AgInSn2 (Pmm2)

The starting structure is that of In (I4/mmm), with 1/2 of the In replaced by Sn and 1/4 of the In replaced by Ag in one ordered arrangement.

How was it computed?
Structure relaxed by r2SCAN in our DFT code. Relaxed separately: the hybrid HSE06 (our DFT code) and PBEsol (our DFT code).

Computing times, on virtual CPUs of a shared Intel Xeon server
Method | k-points | One run
r2SCAN (our DFT code) | 11×9×5 | 1.8 min on 1 CPU
r2SCAN (GPAW) | 11×9×5 | not given
PBEsol (our DFT code) | 11×9×5 | 66 s on 1 CPU
v2-sregTM (VASP) | 11×9×5 | not given
LAK (VASP) | 11×9×5 | not given
HSE06 (our DFT code) | 9×7×4 | 2.6 min on 2 CPUs
One run is the wall time to compute the 4-atom cell from scratch, at fixed geometry with those k-points, plus any analysis of its bands, orbitals and charges, which differs between methods.

The Fermi velocity is from interpolated bands, which at times puts it 10 to 20% too low. HSE06 tends to make a metal's bands too wide and its moments too large, so a GGA is often nearer to measurement. The density of states is a broadened average over interpolated bands, and can be 20% or more from the value at the Fermi level itself.

Where are the atoms?
data_AgInSn2
_symmetry_space_group_name_H-M 'Pmm2'
_symmetry_Int_Tables_number 25
_cell_length_a 3.142
_cell_length_b 4.214
_cell_length_c 7.335
_cell_angle_alpha 90
_cell_angle_beta 90
_cell_angle_gamma 90
loop_
_atom_site_label
_atom_site_fract_x
_atom_site_fract_y
_atom_site_fract_z
Ag1 0.5 0.5 0.7456
In1 0 0 0.5286
Sn1 0 0 0.9685
Sn2 0.5 0.5 0.2573

What is known of its stability?
At 0 K, PBEsol finds almost no stiffness against one strain. In r2SCAN it is unstable against its elements.

What does the calculation predict?
Property | r2SCAN | HSE06 | PBEsol
Formation energy (eV/atom) | 0.146 | 0.097 | 0.025
Volume per atom (Å³) | 24.28 | 24.48 | 23.49
Density of states at E_F (states/eV per atom) | 0.36 | 0.36 | 0.37
Highest phonon at Γ (cm⁻¹) | n/a | 103 | 110
Mean Fermi velocity (10⁵ m/s) | 9.6 | 9.5 | 9.0

It has no band gap in r2SCAN. It has none in HSE06 either. With 14×11×6 k-points in place of 11×9×5, r2SCAN gives a density of states at E_F of 0.39 states/eV per atom. The machine-learned potential MACE-MPA-0 has no result, as it relaxes the parent to another structure.